Computed properties of Sn2P2Te5 (P-3m1)

Sn2P2Te5 was modelled from Ge2As2Te5 (P-3m1) by replacing As by P, then replacing Ge by Sn.

How was it computed?
The geometry is from r2SCAN+rVV10 (our DFT code, 500 eV cutoff) under symmetry constraints. Single-point runs followed with the hybrid HSE06 (VASP). Values from rVV10 (our DFT code) and the hybrid sX-LDA (VASP) follow a separate relaxation.

Computing times, on virtual CPUs of a shared AMD EPYC server
Method | k-points | One run
r2SCAN+rVV10 (our DFT code) | 7×7×2 | 31 s on 1 CPU
rVV10 (our DFT code) | 7×7×2 | 22 s on 1 CPU
r2SCAN+rVV10+SOC (our DFT code) | 7×7×2 | 37 s on 2 CPUs
HSE06 (VASP) | 4×4×1 | not given
sX-LDA (VASP) | 4×4×1 | not given
One run is the wall time to compute the 9-atom cell from scratch, at fixed geometry with those k-points, plus any analysis of its bands, orbitals and charges, which differs between methods. Semilocal runs correct the energies, forces and stresses of sX-LDA (VASP) for a coarse k-mesh, and a single run's time leaves them out.

Spin-orbit coupling is left out of the properties listed below, though the crystal holds Te. The formation energy's elemental references include orthorhombic P. sX-LDA is the LDA with full exact exchange under Thomas-Fermi (exponential) screening. This is VASP's form of it, with one range for all crystals, so its errors needn't be those of other published forms. sX-LDA typically makes a semiconductor's gap 0.5 eV too narrow.

Where are the atoms?
The crystal is trigonal (P-3m1). Its primitive cell in extended XYZ format, in Å:
9
Lattice="4.1462 0 0 -2.0731 3.5907 0 0 0 17.0839" pbc="T T T"
Sn 0 2.394 1.995
Sn 2.073 1.197 15.089
P 0 0 5.662
P 0 0 11.422
Te 0 0 0
Te 0 2.394 7.053
Te 2.073 1.197 10.031
Te 0 2.394 13.151
Te 2.073 1.197 3.933

Sn has 6 Te at 3.08 to 3.12 Å.

What is known of its stability?
At 0 K, r2SCAN+rVV10 finds it unstable, with imaginary vibration at the zone centre (down to 102i cm⁻¹).

What does the calculation predict?
Band gap (eV): r2SCAN+rVV10 gives 0.09, HSE06 gives 0.19, rVV10 gives 0.05, sX-LDA gives 0.14
Formation energy (eV/atom): r2SCAN+rVV10 gives 0.019, rVV10 gives 0.000
Volume per atom (Å³): r2SCAN+rVV10 gives 28.26, rVV10 gives 29.79, sX-LDA gives 27.08
Bulk modulus (GPa): rVV10 gives 42
Shear modulus (GPa): rVV10 gives 25
Highest TO phonon at Γ (cm⁻¹): r2SCAN+rVV10 gives 251, rVV10 gives 223

The r2SCAN+rVV10 gap is so narrow that the bands may be crossed or inverted.